Relaxed structures: BiSb

The crystal structure of BiSb was changed from R3m to wurtzite, zinc blende or rocksalt. The composition was held, and the atoms and the lattice relaxed within each structure's symmetry.

BiSb (R3m), relaxed in LDA (VASP):
{"group": "R3m", "cell": {"a": 4.41, "c": 11.268}, "sites": [["Bi", "3a", 0, 0, 0.2362], ["Sb", "3a", 0, 0, 0.7638]]}

BiSb (P63mc), unstable to distortion according to a learned potential, relaxed in LDA (VASP):
{"group": "P6_3mc", "cell": {"a": 5.255, "c": 6.559}, "sites": [["Bi", "2b", "1/3", "2/3", 0.9635], ["Sb", "2b", "1/3", "2/3", 0.4125]]}

BiSb (F-43m), unstable to distortion according to a learned potential, relaxed in LDA (VASP):
{"group": "F-43m", "cell": {"a": 6.981}, "sites": [["Bi", "4a", 0, 0, 0], ["Sb", "4d", 0.25, 0.25, 0.75]]}

BiSb (Fm-3m), unstable to distortion according to a learned potential, relaxed in LDA (VASP):
{"group": "Fm-3m", "cell": {"a": 6.262}, "sites": [["Bi", "4a", 0, 0, 0], ["Sb", "4b", 0, 0, 0.5]]}
